Relaxed structures: Ba2MnTe3

In Ba2MnTe3, one Te atom in 24 (site 3 of 3) was replaced by S, Br or Sb. All runs used one cell of 48 atoms, in which the atoms and the lattice relaxed.

Ba2MnTe3 (Pnma), spin-polarized, not the ground state, relaxed in r2SCAN:
{"group": "Pnma", "cell": {"a": 9.804, "b": 4.777, "c": 19.104}, "sites": [["Ba", "4c", 0.0809, 0.25, 0.2129], ["Ba", "4c", 0.2481, 0.25, 0.9587], ["Mn", "4c", 0.1311, 0.25, 0.6354], ["Te", "4c", 0.0009, 0.25, 0.3995], ["Te", "4c", 0.1212, 0.75, 0.0719], ["Te", "4c", 0.1846, 0.25, 0.7754]]}

Ba2MnTe3 (Pnma), spin-polarized, not the ground state, relaxed in PBEsol:
{"group": "Pnma", "cell": {"a": 9.533, "b": 4.703, "c": 18.676}, "sites": [["Ba", "4c", 0.0828, 0.25, 0.2119], ["Ba", "4c", 0.2485, 0.75, 0.4586], ["Mn", "4c", 0.1324, 0.25, 0.6359], ["Te", "4c", 0.0015, 0.75, 0.6017], ["Te", "4c", 0.1186, 0.75, 0.0715], ["Te", "4c", 0.1846, 0.25, 0.7761]]}

Ba2MnTe3 (Pnma), spin-polarized, not the ground state, relaxed in HSE06:
{"group": "Pnma", "cell": {"a": 9.812, "b": 4.771, "c": 19.08}, "sites": [["Ba", "4c", 0.0791, 0.75, 0.2135], ["Ba", "4c", 0.2462, 0.75, 0.9595], ["Mn", "4c", 0.1299, 0.75, 0.6352], ["Te", "4c", 0.0038, 0.75, 0.4006], ["Te", "4c", 0.1199, 0.25, 0.0723], ["Te", "4c", 0.186, 0.75, 0.776]]}

S substituting for Te (site 3 of 3) in Ba2MnTe3 (Pnma), 1 in 24, spin-polarized, not the ground state, relaxed in r2SCAN:
48
Lattice="0 -9.5357 0 9.784 0 -0.0131 -0.0258 4.7678 18.9918" pbc="T T T"
Ba 2.433 -8.344 0.796
Ba 2.468 -3.576 0.787
Te 8.613 -3.576 1.326
S 8.376 -8.344 1.396
Te 4.9 -5.969 1.9
Te 4.9 -1.183 1.9
Mn 6.279 -8.344 2.477
Mn 6.178 -3.576 2.538
Ba 8.952 -6.005 3.933
Ba 8.952 -1.147 3.933
Te 1.769 -8.344 4.213
Te 1.772 -3.576 4.232
Te 6.707 -3.576 5.199
Te 6.684 1.192 5.187
Ba 4.089 -5.955 5.42
Ba 4.089 -1.197 5.42
Mn 1.257 -3.576 6.899
Mn 1.251 1.192 6.896
Te 9.747 -5.963 7.54
Te 9.747 -1.189 7.54
Te 3.688 -3.576 8.112
Te 3.686 1.192 8.097
Ba 7.301 -3.576 8.691
Ba 7.303 1.192 8.688
Ba 2.445 -5.963 10.272
Ba 2.445 -1.189 10.272
Te 6.056 -5.962 10.857
Te 6.056 -1.19 10.857
Te -0.005 -3.576 11.401
Te -0.012 1.192 11.415
Mn 8.482 -5.956 12.077
Mn 8.482 -1.196 12.077
Ba 5.66 -3.576 13.543
Ba 5.673 1.192 13.559
Te 3.066 -5.971 13.78
Te 3.066 -1.181 13.78
Te 7.958 -1.205 14.751
Te 7.958 3.589 14.751
Ba 0.785 -3.576 14.948
Ba 0.753 1.192 14.975
Mn 3.616 -1.173 16.449
Mn 3.616 3.557 16.449
Te 4.886 -3.576 17.103
Te 4.932 1.192 17.119
Te 1.169 -1.208 17.66
Te 1.169 3.592 17.66
Ba 7.401 -1.314 18.307
Ba 7.401 3.698 18.307

S substituting for Te (site 3 of 3) in Ba2MnTe3 (Pnma), 1 in 24, spin-polarized, not the ground state, relaxed in PBEsol:
48
Lattice="0 -9.3912 0 9.5082 0 -0.0161 -0.0313 4.6956 18.5755" pbc="T T T"
Ba 2.354 -8.217 0.782
Ba 2.432 -3.522 0.767
Te 8.393 -3.522 1.278
S 8.179 -8.217 1.371
Te 4.776 -5.884 1.88
Te 4.776 -1.159 1.88
Mn 6.118 -8.217 2.423
Mn 6.014 -3.522 2.481
Ba 8.681 -5.92 3.818
Ba 8.681 -1.123 3.818
Te 1.728 -8.217 4.124
Te 1.713 -3.522 4.126
Te 6.523 -3.522 5.09
Te 6.484 1.174 5.082
Ba 3.952 -5.86 5.324
Ba 3.952 -1.183 5.324
Mn 1.23 -3.522 6.741
Mn 1.228 1.174 6.745
Te 9.489 -5.872 7.345
Te 9.489 -1.172 7.345
Te 3.607 -3.522 7.945
Te 3.607 1.174 7.934
Ba 7.125 -3.522 8.497
Ba 7.125 1.174 8.494
Ba 2.336 -5.873 10.047
Ba 2.336 -1.17 10.047
Te 5.859 -5.87 10.609
Te 5.859 -1.173 10.609
Te 9.477 -3.522 11.161
Te 9.465 1.174 11.174
Mn 8.226 -5.864 11.823
Mn 8.226 -1.18 11.823
Ba 5.512 -3.522 13.225
Ba 5.533 1.174 13.236
Te 2.977 -5.886 13.46
Te 2.977 -1.158 13.46
Te 7.727 -1.191 14.443
Te 7.727 3.539 14.443
Ba 0.784 -3.522 14.639
Ba 0.743 1.174 14.662
Mn 3.504 -1.15 16.075
Mn 3.504 3.498 16.075
Te 4.708 -3.522 16.708
Te 4.787 1.174 16.723
Te 1.112 -1.181 17.269
Te 1.112 3.528 17.269
Ba 7.157 -1.298 17.9
Ba 7.157 3.646 17.9

S substituting for Te (site 3 of 3) in Ba2MnTe3 (Pnma), 1 in 24, spin-polarized, not the ground state, relaxed in HSE06:
48
Lattice="0 -9.5251 0 9.7958 0 -0.0134 -0.0264 4.7625 18.9716" pbc="T T T"
Ba 2.42 -8.334 0.778
Ba 2.453 -3.572 0.77
Te 8.636 -3.572 1.336
S 8.39 -8.334 1.387
Te 4.876 -5.962 1.878
Te 4.876 -1.182 1.878
Mn 6.275 -8.334 2.469
Mn 6.173 -3.572 2.53
Ba 8.98 -5.995 3.946
Ba 8.98 -1.149 3.946
Te 1.781 -8.334 4.197
Te 1.789 -3.572 4.216
Te 6.726 -3.572 5.206
Te 6.706 1.191 5.192
Ba 4.111 -5.949 5.403
Ba 4.111 -1.195 5.403
Mn 1.247 -3.572 6.897
Mn 1.241 1.191 6.894
Te 9.731 -5.955 7.554
Te 9.731 -1.188 7.554
Te 3.705 -3.572 8.097
Te 3.702 1.191 8.08
Ba 7.29 -3.572 8.698
Ba 7.294 1.191 8.695
Ba 2.466 -5.956 10.246
Ba 2.466 -1.187 10.246
Te 6.051 -5.955 10.852
Te 6.051 -1.188 10.852
Te 0.022 -3.572 11.366
Te 0.015 1.191 11.381
Mn 8.503 -5.949 12.059
Mn 8.503 -1.195 12.059
Ba 5.65 -3.572 13.539
Ba 5.663 1.191 13.555
Te 3.056 -5.964 13.753
Te 3.056 -1.18 13.753
Te 7.955 -1.204 14.746
Te 7.955 3.586 14.746
Ba 0.77 -3.572 14.921
Ba 0.737 1.191 14.947
Mn 3.632 -1.173 16.435
Mn 3.632 3.554 16.435
Te 4.918 -3.572 17.107
Te 4.963 1.191 17.122
Te 1.16 -1.206 17.632
Te 1.16 3.587 17.632
Ba 7.427 -1.312 18.305
Ba 7.427 3.693 18.305

Br substituting for Te (site 3 of 3) in Ba2MnTe3 (Pnma), 1 in 24, spin-polarized, not the ground state, relaxed in r2SCAN:
48
Lattice="0 -9.5221 0 9.799 0 0.0085 0.0167 4.761 19.0518" pbc="T T T"
Ba 2.607 -8.332 0.748
Ba 2.453 -3.571 0.792
Br 8.435 -8.332 1.381
Te 8.647 -3.571 1.376
Te 4.949 -5.944 1.896
Te 4.949 -1.197 1.896
Mn 6.087 -8.332 2.642
Mn 6.232 -3.571 2.603
Ba 9.019 -5.908 4.11
Ba 9.019 -1.234 4.11
Te 1.768 -8.332 4.185
Te 1.832 -3.571 4.269
Te 6.76 1.19 5.233
Te 6.711 -3.571 5.274
Ba 4.113 -5.952 5.457
Ba 4.113 -1.19 5.457
Mn 1.306 -3.571 6.948
Mn 1.289 1.19 6.894
Te 9.804 -5.955 7.612
Te 9.804 -1.187 7.612
Te 3.731 -3.571 8.15
Te 3.721 1.19 8.106
Ba 7.342 -3.571 8.755
Ba 7.348 1.19 8.752
Ba 2.482 -5.955 10.314
Ba 2.482 -1.187 10.314
Te 6.086 -5.958 10.908
Te 6.086 -1.183 10.908
Te 0.02 -3.571 11.432
Te 0.029 1.19 11.438
Mn 8.522 -5.955 12.111
Mn 8.522 -1.187 12.111
Ba 5.698 -3.571 13.588
Ba 5.689 1.19 13.602
Te 3.094 -5.948 13.83
Te 3.094 -1.194 13.83
Te 7.998 -1.184 14.786
Te 7.998 3.565 14.786
Ba 0.786 -3.571 14.988
Ba 0.798 1.19 15.01
Mn 3.607 -1.204 16.498
Mn 3.607 3.585 16.498
Te 4.974 -3.571 17.145
Te 4.911 1.19 17.163
Te 1.173 -1.231 17.732
Te 1.173 3.612 17.732
Ba 7.357 -1.163 18.235
Ba 7.357 3.544 18.235

Br substituting for Te (site 3 of 3) in Ba2MnTe3 (Pnma), 1 in 24, spin-polarized, not the ground state, relaxed in PBEsol:
48
Lattice="0 -9.3775 0 9.5293 0 -0.0006 -0.0011 4.6888 18.6266" pbc="T T T"
Ba 2.534 -8.205 0.733
Ba 2.41 -3.517 0.772
Br 8.233 -8.205 1.343
Te 8.428 -3.517 1.324
Te 4.826 -5.852 1.874
Te 4.826 -1.181 1.874
Mn 6.062 -3.517 2.542
Mn 5.93 -8.205 2.585
Ba 8.73 -5.829 3.98
Ba 8.73 -1.205 3.98
Te 1.716 -8.205 4.084
Te 1.762 -3.517 4.152
Te 6.553 1.172 5.139
Te 6.515 -3.517 5.162
Ba 3.964 -5.861 5.351
Ba 3.964 -1.172 5.351
Mn 1.257 1.172 6.735
Mn 1.268 -3.517 6.779
Te 0.018 -5.864 7.41
Te 0.018 -1.169 7.41
Te 3.632 1.172 7.939
Te 3.641 -3.517 7.971
Ba 7.163 -3.517 8.551
Ba 7.169 1.172 8.553
Ba 2.37 -5.863 10.084
Ba 2.37 -1.17 10.084
Te 5.885 -5.866 10.65
Te 5.885 -1.167 10.65
Te 9.515 -3.517 11.198
Te 9.523 1.172 11.208
Mn 8.266 -5.863 11.843
Mn 8.266 -1.17 11.843
Ba 5.558 -3.517 13.259
Ba 5.551 1.172 13.272
Te 3.006 -5.859 13.502
Te 3.006 -1.174 13.502
Te 7.771 -1.168 14.466
Te 7.771 3.512 14.466
Ba 0.782 -3.517 14.664
Ba 0.792 1.172 14.688
Mn 3.494 -1.184 16.118
Mn 3.494 3.528 16.118
Te 4.8 -3.517 16.734
Te 4.746 1.172 16.753
Te 1.111 -1.208 17.336
Te 1.111 3.552 17.336
Ba 7.126 -1.154 17.829
Ba 7.126 3.498 17.829

Sb substituting for Te (site 3 of 3) in Ba2MnTe3 (Pnma), 1 in 24, spin-polarized, not the ground state, relaxed in r2SCAN:
48
Lattice="0 -9.5746 0 9.7965 0 0.0331 0.065 4.7873 19.0571" pbc="T T T"
Ba 2.423 -8.378 0.831
Ba 2.407 -3.59 0.785
Te 8.601 -3.59 1.403
Sb 8.686 -8.378 1.456
Te 4.865 -5.974 1.93
Te 4.865 -1.207 1.93
Mn 6.235 -8.378 2.471
Mn 6.169 -3.59 2.605
Ba 9.06 -5.94 4.086
Ba 9.06 -1.241 4.086
Te 1.824 -8.378 4.313
Te 1.866 -3.59 4.294
Te 6.759 1.197 5.129
Te 6.728 -3.59 5.278
Ba 4.142 -5.989 5.468
Ba 4.142 -1.192 5.468
Mn 1.324 -3.59 6.963
Mn 1.333 1.197 6.971
Te 0.032 -5.986 7.621
Te 0.032 -1.195 7.621
Te 3.748 -3.59 8.176
Te 3.782 1.197 8.153
Ba 7.381 1.197 8.747
Ba 7.365 -3.59 8.77
Ba 2.514 -5.985 10.33
Ba 2.514 -1.196 10.33
Te 6.13 -5.993 10.913
Te 6.13 -1.188 10.913
Te 0.048 -3.59 11.443
Te 0.051 1.197 11.438
Mn 8.555 -5.986 12.141
Mn 8.555 -1.195 12.141
Ba 5.732 -3.59 13.609
Ba 5.728 1.197 13.61
Te 3.125 -5.983 13.824
Te 3.125 -1.198 13.824
Te 8.02 -1.193 14.809
Te 8.02 3.587 14.809
Ba 0.819 -3.59 15.007
Ba 0.825 1.197 15.016
Mn 3.644 -1.208 16.498
Mn 3.644 3.602 16.498
Te 4.947 -3.59 17.156
Te 4.923 1.197 17.154
Te 1.213 -1.221 17.704
Te 1.213 3.615 17.704
Ba 7.389 -1.191 18.336
Ba 7.389 3.585 18.336

Sb substituting for Te (site 3 of 3) in Ba2MnTe3 (Pnma), 1 in 24, spin-polarized, not the ground state, relaxed in PBEsol:
48
Lattice="0 -9.4158 0 9.5192 0 0.0355 0.0692 4.7079 18.6395" pbc="T T T"
Ba 2.382 -8.239 0.815
Ba 2.386 -3.531 0.776
Sb 8.423 -8.239 1.39
Te 8.384 -3.531 1.359
Te 4.776 -5.886 1.924
Te 4.776 -1.176 1.924
Mn 6.073 -8.239 2.47
Mn 6.015 -3.531 2.559
Ba 8.779 -5.864 3.969
Ba 8.779 -1.198 3.969
Te 1.782 -8.239 4.209
Te 1.812 -3.531 4.181
Te 6.554 1.177 5.066
Te 6.546 -3.531 5.173
Ba 4.005 -5.886 5.378
Ba 4.005 -1.176 5.378
Mn 1.302 -3.531 6.795
Mn 1.317 1.177 6.814
Te 0.062 -5.886 7.427
Te 0.062 -1.176 7.427
Te 3.672 -3.531 8.004
Te 3.704 1.177 7.991
Ba 7.209 1.177 8.55
Ba 7.196 -3.531 8.575
Ba 2.41 -5.885 10.103
Ba 2.41 -1.177 10.103
Te 5.933 -5.893 10.667
Te 5.933 -1.169 10.667
Te 9.545 1.177 11.245
Te 9.545 -3.531 11.251
Mn 8.301 -5.886 11.884
Mn 8.301 -1.176 11.884
Ba 5.59 -3.531 13.288
Ba 5.588 1.177 13.289
Te 3.036 -5.885 13.509
Te 3.036 -1.177 13.509
Te 7.797 -1.174 14.498
Te 7.797 3.528 14.498
Ba 0.818 -3.531 14.704
Ba 0.823 1.177 14.71
Mn 3.532 -1.186 16.125
Mn 3.532 3.54 16.125
Te 4.775 -3.531 16.755
Te 4.761 1.177 16.753
Te 1.166 -1.198 17.333
Te 1.166 3.552 17.333
Ba 7.161 -1.181 17.922
Ba 7.161 3.535 17.922
